Trigonal Ga3AlAs3Bi from first principles

Ga3AlAs3Bi was derived from Ga3AlAs3Sb (R3m; itself made from GaAs by substitution) by replacing Sb by Bi.

How was it computed?
Our DFT code relaxed the cell in r2SCAN, with our DFT code's soft PAW datasets, plane waves to 500 eV, Gaussian smearing of 0.1 eV. A copy was also relaxed with PBEsol (our DFT code).

Computing times, on virtual CPUs of a shared AMD EPYC server
Method | k-points | One run
r2SCAN (our DFT code) | 11×11×11 | 2.4 min on 2 CPUs
PBEsol (our DFT code) | 11×11×11 | 2.8 min on 1 CPU
TASK (VASP) | 11×11×11 | not given
HISS+SOC (our DFT code) | 6×6×6 | 5.5 min on 16 CPUs
HSE06 (our DFT code) | 10×10×10 | 2.5 min on 16 CPUs
One run is the wall time to compute the 8-atom cell from scratch, at fixed geometry with those k-points, plus any analysis of its bands, orbitals and charges, which differs between methods.

For the thermal conductivity, force constants were fitted to randomly displaced supercells, with k-meshes of their own, for the phonons' Boltzmann equation with three-phonon, four-phonon and isotope scattering. The crystal is perfect, ordered and at its 0 K volume, and conduction and scattering by electrons are left out. With r2SCAN or PBEsol, half of about 90 measured crystals came within a fifth and nine in ten within a factor of 2, not counting the softest and most anharmonic, for which no value is given. Where a gap was too narrow for Born charges, long-range dipole forces are left out, which in tests changed a value by up to about 10%. A random alloy can conduct several times less than an ordered one, and tens of times less if its masses differ widely. A learned potential lacks long-range dipole forces, and is typically 10 to 25% from DFT.

What does the calculation predict?
Property | r2SCAN | PBEsol
Formation energy (eV/atom) | −0.326 | −0.194
Volume per atom (Å³) | 24.93 | 24.81
Mean lattice thermal conductivity at 300 K (W/(m K)) | 15.0 | 9.4
Bulk modulus (GPa) | n/a | 60

It has no band gap in r2SCAN. It has none in HSE06 either. The tight-binding model GFN1-xTB disagrees on the volume per atom, giving 26.68 Å³.

What is known of its stability?
At 0 K, r2SCAN finds no imaginary vibration at the zone centre.

Where are the atoms?
The crystal is trigonal (R3m). Its primitive cell in fractional coordinates:
a, b, c = 4.124, 4.124, 13.752 Å; α, β, γ = 98.62°, 98.62°, 60°
Al 0.2556 0.2556 0.7669
Ga 0.0019 0.0019 0.0058
Ga 0.7482 0.7482 0.2445
Ga 0.4939 0.4939 0.4817
As 0.941 0.941 0.8229
As 0.6875 0.6875 0.0626
As 0.4338 0.4338 0.3015
Bi 0.188 0.188 0.5641